Relaxed structures: Hf2NbIrO8

In Hf2NbIrO8, every Nb atom was replaced by V or Ta. Each began in the structure of Hf2NbIrO8, and the atoms and the lattice relaxed within its symmetry.

Hf2NbIrO8 (Cmm2), relaxed in r2SCAN:
{"group": "Cmm2", "cell": {"a": 6.751, "b": 6.768, "c": 6.288}, "sites": [["Hf", "2a", 0, 0, 0.4985], ["Hf", "2b", 0, 0.5, 0.7439], ["Ir", "2a", 0, 0, 0.0042], ["Nb", "2b", 0, 0.5, 0.2356], ["O", "4d", 0.1916, 0.5, 0.4912], ["O", "4d", 0.1974, 0.5, 0.0137], ["O", "4e", 0, 0.1964, 0.7531], ["O", "4e", 0, 0.2046, 0.2509]]}

Hf2NbIrO8 (Cmm2), relaxed in PBEsol:
{"group": "Cmm2", "cell": {"a": 6.737, "b": 6.768, "c": 6.242}, "sites": [["Hf", "2a", 0, 0, 0.4967], ["Hf", "2b", 0, 0.5, 0.7427], ["Ir", "2a", 0, 0, 0.004], ["Nb", "2b", 0, 0.5, 0.2344], ["O", "4d", 0.1919, 0.5, 0.4915], ["O", "4d", 0.2005, 0.5, 0.0156], ["O", "4e", 0, 0.1968, 0.7549], ["O", "4e", 0, 0.2045, 0.2491]]}

Hf2NbIrO8 (Cmm2), relaxed in r2SCAN+rVV10:
{"group": "Cmm2", "cell": {"a": 6.731, "b": 6.75, "c": 6.28}, "sites": [["Hf", "2a", 0, 0, 0.4986], ["Hf", "2b", 0, 0.5, 0.7445], ["Ir", "2a", 0, 0, 0.0042], ["Nb", "2b", 0, 0.5, 0.2361], ["O", "4d", 0.1917, 0.5, 0.4911], ["O", "4d", 0.1975, 0.5, 0.0134], ["O", "4e", 0, 0.1964, 0.7532], ["O", "4e", 0, 0.2045, 0.2507]]}

Hf2VIrO8 (Cmm2), relaxed in PBEsol:
{"group": "Cmm2", "cell": {"a": 6.63, "b": 6.691, "c": 6.098}, "sites": [["Hf", "2a", 0, 0, 0.4867], ["Hf", "2b", 0, 0.5, 0.7317], ["Ir", "2a", 0, 0, 0.0152], ["O", "4d", 0.1907, 0.5, 0.48], ["O", "4d", 0.2004, 0.5, 0.0264], ["O", "4e", 0, 0.1952, 0.7633], ["O", "4e", 0, 0.2167, 0.2517], ["V", "2b", 0, 0.5, 0.2237]]}

Hf2TaIrO8 (Cmm2), relaxed in PBEsol:
{"group": "Cmm2", "cell": {"a": 6.738, "b": 6.77, "c": 6.244}, "sites": [["Hf", "2a", 0, 0, 0.497], ["Hf", "2b", 0, 0.5, 0.747], ["Ir", "2a", 0, 0, 0.0044], ["O", "4d", 0.1915, 0.5, 0.4899], ["O", "4d", 0.1981, 0.5, 0.0132], ["O", "4e", 0, 0.1961, 0.7537], ["O", "4e", 0, 0.2057, 0.2496], ["Ta", "2b", 0, 0.5, 0.2388]]}

Hf2TaIrO8 (Cmm2), relaxed in r2SCAN+rVV10:
{"group": "Cmm2", "cell": {"a": 6.733, "b": 6.751, "c": 6.278}, "sites": [["Hf", "2a", 0, 0, 0.4984], ["Hf", "2b", 0, 0.5, 0.7483], ["Ir", "2a", 0, 0, 0.0043], ["O", "4d", 0.1913, 0.5, 0.4894], ["O", "4d", 0.1958, 0.5, 0.0121], ["O", "4e", 0, 0.196, 0.752], ["O", "4e", 0, 0.2057, 0.2511], ["Ta", "2b", 0, 0.5, 0.2399]]}

Hf2VIrO8 (Cmm2), held on the lattice of Hf2NbIrO8, relaxed in r2SCAN:
{"group": "Cmm2", "cell": {"a": 6.751, "b": 6.768, "c": 6.288}, "sites": [["Hf", "2a", 0, 0, 0.489], ["Hf", "2b", 0, 0.5, 0.7254], ["Ir", "2a", 0, 0, 0.0147], ["O", "4d", 0.1907, 0.5, 0.4831], ["O", "4d", 0.1971, 0.5, 0.0284], ["O", "4e", 0, 0.1946, 0.761], ["O", "4e", 0, 0.2145, 0.2536], ["V", "2b", 0, 0.5, 0.2184]]}

Hf2VIrO8 (Cmm2), held on the lattice of Hf2NbIrO8, relaxed in PBEsol:
{"group": "Cmm2", "cell": {"a": 6.737, "b": 6.767, "c": 6.242}, "sites": [["Hf", "2a", 0, 0, 0.4865], ["Hf", "2b", 0, 0.5, 0.7263], ["Ir", "2a", 0, 0, 0.0151], ["O", "4d", 0.1906, 0.5, 0.4822], ["O", "4d", 0.1999, 0.5, 0.0289], ["O", "4e", 0, 0.1945, 0.7629], ["O", "4e", 0, 0.2145, 0.2524], ["V", "2b", 0, 0.5, 0.2192]]}
